Ga4Al2AsN3P2 (C2)

Ga4Al2AsN3P2 was modelled from Ga2AlAs2Sb (I-4m2; itself made from GaAs by substitution) by replacing Sb by P, then replacing 75% of the As by N in an ordered pattern.

Method
Structure relaxed by PBE in the program VASP. Also run on that structure: the hybrid PBE0@PBE (GPAW). Relaxed separately: the machine-learned potential PET-OMAD-S.

Computing times, on virtual CPUs of a shared server
Method | k-points | One run
PBE (VASP) | 5×5×5 | not given
PBE0@PBE (GPAW) | 3×3×3 | 2.5 min on 4 CPUs
PET-OMAD-S | n/a | under 1 s on 1 CPU
One run is the wall time to compute the 12-atom cell from scratch, at fixed geometry with those k-points, plus any analysis of its bands, orbitals and charges, which differs between methods.

The PBE0@PBE k-mesh misses a band edge, which was reached by a step of 0.11 eV along the PBE bands. The formation energy's elemental references include orthorhombic P.

Structure
The crystal is monoclinic, C2 (No. 5), with a = 5.074 Å, b = 14.713 Å, c = 5.066 Å, β = 90.5°. Its sites are Al 4c (0.223, 0.2629, 0.280); Ga 4c (0.216, 0.0940, 0.710), 4c (0.250, 0.8947, 0.231); N 2b (0, 0.8248, 1/2), 2a (0, 0.3203, 0), 2b (0, 0.1858, 1/2); As 2a (0, 0.6762, 0); P 2b (0, 0.4917, 1/2), 2a (0, 0.9981, 0). Al has 1 As at 2.37 and 3 N at 1.96 to 2.01 Å.

Properties
Method | Band gap (eV) | Formation energy (eV/atom) | Volume per atom (Å³) | Bulk modulus (GPa)
PBE | 0.25 | −0.425 | 15.76 | n/a
PBE0@PBE | 1.55 | n/a | n/a | n/a
PET-OMAD-S | n/a | −0.482 | 15.26 | 115

The PBE gap is so narrow that the bands may be crossed or inverted.

Stability
At 0 K, PET-OMAD-S finds no imaginary vibration in a supercell of 48 atoms. Its PBE energy of mixing from Ga2AlAs2P and Ga2AlN2P in the I-4m2 structure is +89 meV/atom.